Computed properties of CdSbScS4 (I-4)

This crystal was derived from CdBiGaS4 (I-4; itself made from MnGa2S4 by substitution) by replacing Bi by Sb, then replacing Ga by Sc.

We optimised the atoms and lattice with plane-wave PBEsol in VASP, keeping the symmetry. We then ran mBJ (VASP) and revPBE (GPAW) on the result. For comparison we relaxed it with the machine-learned potential PET-OMAD-S.

Computing times, on virtual CPUs of a shared server
Method | k-points | One run
PBEsol (VASP) | 5×5×5 | not given
revPBE (GPAW) | 5×5×5 | 4.5 min on 2 CPUs
mBJ (VASP) | 5×5×5 | not given
PET-OMAD-S | n/a | under 1 s on 1 CPU
One run is the wall time to compute the 7-atom cell from scratch, at fixed geometry with those k-points, plus any analysis of its bands, orbitals and charges, which differs between methods.

A machine-learned potential finds that this structure, once disturbed, distorts and gains at least 21 meV per atom. The formation energy's elemental references include the S8 molecule. In PBEsol, the valence edge lies off the points of symmetry and was only roughly located, which at times puts the hole mass 10% or more off.

Band gap (eV): PBEsol gives 0.91, mBJ gives 1.38, revPBE gives 1.03
Formation energy (eV/atom): PBEsol gives −0.704, PET-OMAD-S gives −0.710
Volume per atom (Å³): PBEsol gives 26.53, PET-OMAD-S gives 26.43
Harmonic-mean electron mass (m_e): PBEsol gives 0.609
Harmonic-mean hole mass (m_e): PBEsol gives 0.92

In PBEsol the gap is indirect; the valence edge is mainly S p; the conduction edge is mainly Sb p, Sc d and S p.

At 0 K, PET-OMAD-S finds it unstable against strain.

The crystal is tetragonal (I-4). Its primitive cell in extended XYZ format, in Å:
7
Lattice="-2.8003 -2.8003 5.9212 2.8003 2.8003 5.9212 -2.8003 2.8003 -5.9212" pbc="T T T"
S -1.221 1.306 1.467
S -4.295 1.221 -1.467
S 1.495 1.579 4.455
S -1.579 1.495 7.388
Sc 0 2.8 2.961
Cd -2.8 0 2.961
Sb 0 0 5.921

Sc has 4 S at 2.44 Å; Cd has 4 S at 2.54 Å; Sb has 4 S at 2.62 Å.